Relaxed structures: InGaO3

The amount of N in InGaO3 was varied, by putting it in place of one O atom (next to 1 Ga and 3 In) in cells of 20 and 10 atoms. In each cell the atoms and the lattice relaxed.

N substituting for O (next to 1 Ga and 3 In) in InGaO3 (Cm), 8.33% N, spin-polarized, relaxed in PBE (VASP):
20
Lattice="-0.0092 -6.5752 0.0143 6.522 1.6528 0.0126 -1.4596 -3.3027 6.0496" pbc="T T T"
O 1.882 -3.258 0.642
O 1.893 -0.026 0.637
In 5.099 -4.904 1.322
In 5.141 -1.649 1.272
O -0.284 -1.641 1.637
O -0.232 -4.932 1.686
Ga 1.665 -4.925 1.71
Ga 1.595 -1.64 1.932
N 3.417 -4.932 2.58
O 3.506 -1.658 2.58
O 1.331 -6.699 3.422
O 1.329 -3.191 3.422
In 3.414 -6.565 4.121
In 3.418 -3.303 4.131
O -0.943 -8.229 4.621
O -0.911 -4.953 4.56
Ga 0.053 -6.593 4.818
Ga 0.043 -3.305 4.819
O 3.103 -8.215 5.401
O 2.968 -4.937 5.426

N substituting for O (next to 1 Ga and 3 In) in InGaO3 (Cm), 16.7% N, spin-polarized, relaxed in PBE (VASP):
10
Lattice="0 3.2721 0 -1.5108 0 5.9672 6.6713 -1.636 -0.0098" pbc="T T T"
O 1.929 0 0.634
In 5.246 1.636 1.318
O -0.23 1.636 1.545
Ga 1.649 1.636 1.842
N 3.529 1.636 2.517
O 1.335 0 3.356
In 3.486 0 4.042
O -0.951 1.636 4.482
Ga 0.028 0 4.733
O 3.11 1.636 5.328
